Crystal record: Hf3TiAl2C2 (P-3m1)

This crystal was built from Hf3TiAl2C2 (P3m1; itself made from TiNb3Al2C2 by substitution) by rearranging the Ti and Hf atoms into a pattern of space group P-3m1.

We optimised the atoms and lattice with plane-wave r2SCAN in VASP, keeping the symmetry. For comparison we relaxed it with PBEsol (VASP) and the machine-learned potential PET-MAD-S 1.6.

Computing times, on virtual CPUs of a shared server
Method | k-points | One run
r2SCAN (VASP) | 11×11×1 | not given
r2SCAN (GPAW) | 11×11×1 | 3.3 min on 8 CPUs
PBEsol (VASP) | 11×11×1 | not given
r2SCAN+rVV10 (VASP) | 11×11×1 | not given
PET-MAD-S 1.6 | n/a | under 1 s on 1 CPU
One run is the wall time to compute the 16-atom cell from scratch, at fixed geometry with those k-points, plus any analysis of its bands, orbitals and charges, which differs between methods.

The density of states is a broadened average over interpolated bands, and can be 20% or more from the value at the Fermi level itself. The formation energy's elemental references include diamond-cubic C. The k-mesh alone can make changes of about 3% in the density of states, so its trend here is hardly resolved.

The crystal is trigonal (P-3m1). Its primitive cell in extended XYZ format, in Å:
16
Lattice="3.2153 0 0 -1.6077 0 -2.7845 0 28.3615 0" pbc="T T T"
C 0 7.353 -1.856
C 0 21.25 -1.856
C 0 14.301 -1.856
C 0 0.121 -1.856
Al 0 3.73 0
Al 0 17.921 0
Al 1.608 10.682 -0.928
Al 1.608 24.873 -0.928
Ti 0 8.45 0
Ti 1.608 20.153 -0.928
Hf 0 22.519 0
Hf 1.608 6.084 -0.928
Hf 1.608 1.376 -0.928
Hf 1.608 15.56 -0.928
Hf 0 13.043 0
Hf 0 27.227 0

Property | r2SCAN | PBEsol | PET-MAD-S 1.6
Formation energy (eV/atom) | −0.801 | −0.733 | −0.786
Volume per atom (Å³) | 15.87 | 15.64 | 15.76
Bulk modulus (GPa) | n/a | n/a | 133
Density of states within 0.4 eV of E_F (states/eV per atom) | 0.31 | 0.35 | n/a

It has no band gap in r2SCAN, and the states at the Fermi level are mainly Hf d and Ti d.

At 0 K, PET-MAD-S 1.6 finds no imaginary vibration in a supercell of 64 atoms.